Relaxed structures: SnSi3C4

In SnSi3C4, one Sn atom in 4 was replaced by Ge, In or Bi. All runs used one cell of 32 atoms, in which the atoms and the lattice relaxed.

Ge substituting for Sn in SnSi3C4 (R3m), 1 in 4, relaxed in PBE (GPAW):
{"group": "R3m", "cell": {"a": 6.411, "c": 31.535}, "sites": [["C", "3a", 0, 0, 0.252], ["C", "3a", 0, 0, 0.5025], ["C", "3a", 0, 0, 0.7421], ["C", "3a", 0, 0, 0.999], ["C", "9b", 0.0002, 0.5001, 0.9979], ["C", "9b", 0.0016, 0.5008, 0.2516], ["C", "9b", 0.1667, 0.3333, 0.8402], ["C", "9b", 0.1747, 0.3493, 0.0772], ["Ge", "3a", 0, 0, 0.4358], ["Si", "3a", 0, 0, 0.192], ["Si", "3a", 0, 0, 0.6838], ["Si", "3a", 0, 0, 0.938], ["Si", "9b", 0, 0.5, 0.9379], ["Si", "9b", 0.0018, 0.5009, 0.1911], ["Si", "9b", 0.1682, 0.3364, 0.0179], ["Sn", "9b", 0.0002, 0.5001, 0.4377]]}

In substituting for Sn in SnSi3C4 (R3m), 1 in 4, relaxed in PBE (GPAW):
{"group": "R3m", "cell": {"a": 6.421, "c": 32.018}, "sites": [["C", "3a", 0, 0, 0.0089], ["C", "3a", 0, 0, 0.2417], ["C", "3a", 0, 0, 0.4971], ["C", "3a", 0, 0, 0.7517], ["C", "9b", 0.0001, 0.5001, 0.007], ["C", "9b", 0.0015, 0.5008, 0.2411], ["C", "9b", 0.1667, 0.3335, 0.8307], ["C", "9b", 0.1673, 0.3346, 0.0853], ["In", "3a", 0, 0, 0.9403], ["Si", "3a", 0, 0, 0.1832], ["Si", "3a", 0, 0, 0.438], ["Si", "3a", 0, 0, 0.6922], ["Si", "9b", 0.0005, 0.5003, 0.1833], ["Si", "9b", 0.0019, 0.5009, 0.6926], ["Si", "9b", 0.1668, 0.3336, 0.7712], ["Sn", "9b", 0.1669, 0.3338, 0.2712]]}

Bi substituting for Sn in SnSi3C4 (R3m), 1 in 4, relaxed in PBE (GPAW):
{"group": "R3m", "cell": {"a": 6.455, "c": 32.094}, "sites": [["Bi", "3a", 0, 0, 0.9375], ["C", "3a", 0, 0, 0.0117], ["C", "3a", 0, 0, 0.2418], ["C", "3a", 0, 0, 0.4971], ["C", "3a", 0, 0, 0.7519], ["C", "9b", 0.0097, 0.5048, 0.2403], ["C", "9b", 0.1668, 0.3336, 0.8307], ["C", "9b", 0.1668, 0.3336, 0.3405], ["C", "9b", 0.1675, 0.335, 0.0857], ["Si", "3a", 0, 0, 0.1833], ["Si", "3a", 0, 0, 0.438], ["Si", "3a", 0, 0, 0.6925], ["Si", "9b", 0.0007, 0.5004, 0.1824], ["Si", "9b", 0.1668, 0.3336, 0.7712], ["Si", "9b", 0.168, 0.3359, 0.0267], ["Sn", "9b", 0.0012, 0.5006, 0.9379]]}
